Relaxed structures: Li8VO6

In Li8VO6, every V atom was replaced by Cr, Hf, W or Pb. Each began in the structure of Li8VO6, and the atoms and the lattice relaxed within its symmetry.

Li8CrO6 (R-3), spin-polarized, relaxed in PBEsol (VASP):
{"group": "R-3", "cell": {"a": 5.309, "c": 14.685}, "sites": [["Cr", "3a", 0, 0, 0], ["Li", "6c", 0, 0, 0.3399], ["Li", "18f", 0.0163, 0.3705, 0.883], ["O", "18f", 0.0103, 0.3069, 0.0769]]}

Li8PbO6 (R-3), held on the lattice of Li8VO6, relaxed in PBEsol (VASP):
{"group": "R-3", "cell": {"a": 5.318, "c": 14.796}, "sites": [["Li", "6c", 0, 0, 0.3392], ["Li", "18f", 0.0122, 0.6505, 0.8782], ["O", "18f", 0.0022, 0.6592, 0.7502], ["Pb", "3a", 0, 0, 0]]}
